Crystal record: PdNi6Ge4 (P3m1)

The starting structure is that of Ni7Ge4 (P-6m2), with 1/7 of the Ni replaced by Pd in one ordered arrangement.

We optimised the atoms and lattice with plane-wave r2SCAN in VASP, keeping the symmetry. For comparison we relaxed it with PBEsol (VASP) and the machine-learned potential MACE-MPA-0.

Computing times, on virtual CPUs of a shared Intel Xeon server
Method | k-points | One run
r2SCAN (VASP) | 9×9×3 | not given
r2SCAN (GPAW) | 9×9×3 | 4.7 min on 8 CPUs
PBEsol (VASP) | 9×9×3 | not given
r2SCAN-L (VASP) | 9×9×3 | not given
MACE-MPA-0 | n/a | under 1 s on 1 CPU
PBEsol+DMFT (w2dynamics) | 12×12×4 | not given
One run is the wall time to compute the 11-atom cell from scratch, at fixed geometry with those k-points, plus any analysis of its bands, orbitals and charges, which differs between methods. DMFT's k-points and times are for primitive cells, which can have fewer atoms, and one run covers its bands and all the iterations of its loop.

A machine-learned potential finds that this structure, once disturbed, distorts and gains at least 48 meV per atom. The properties listed below are for a state with no moment on Ni. The density of states is a broadened average over interpolated bands, and can be 20% or more from the value at the Fermi level itself.

data_PdNi6Ge4
_symmetry_space_group_name_H-M 'P3m1'
_symmetry_Int_Tables_number 156
_cell_length_a 3.959
_cell_length_b 3.959
_cell_length_c 10.481
_cell_angle_alpha 90
_cell_angle_beta 90
_cell_angle_gamma 120
loop_
_atom_site_label
_atom_site_fract_x
_atom_site_fract_y
_atom_site_fract_z
Ni1 0 0 0.3784
Ni2 0 0 0.8688
Ni3 0 0 0.0961
Ni4 0 0 0.6278
Ni5 0.6667 0.3333 0.509
Ni6 0.3333 0.6667 0.7537
Ge1 0.6667 0.3333 0.2837
Ge2 0.6667 0.3333 0.7569
Ge3 0.3333 0.6667 0.9847
Ge4 0.3333 0.6667 0.5184
Pd1 0.3333 0.6667 0.2226

Formation energy (eV/atom): r2SCAN gives −0.190, PBEsol gives −0.274, MACE-MPA-0 gives −0.236
Volume per atom (Å³): r2SCAN gives 12.93, PBEsol gives 12.74, MACE-MPA-0 gives 13.34
Bulk modulus (GPa): MACE-MPA-0 gives 139
Density of states within 0.4 eV of E_F (states/eV per atom): r2SCAN gives 0.54, PBEsol gives 0.56

It has no band gap in r2SCAN, and the states at the Fermi level are mainly Ni d. Dynamical mean-field theory (PBEsol+DMFT in w2dynamics; U = 8.5 eV and J = 0.93 eV on Ni d; U = 5.1 eV and J = 0.7 eV on Pd d) describes the paramagnet at 600 K. Such results depend on U and J. The paramagnet is a Fermi liquid. It has a mass enhancement of 1.4 and no large unscreened d moment.

At 0 K, MACE-MPA-0 finds a vibration that is very soft or unstable.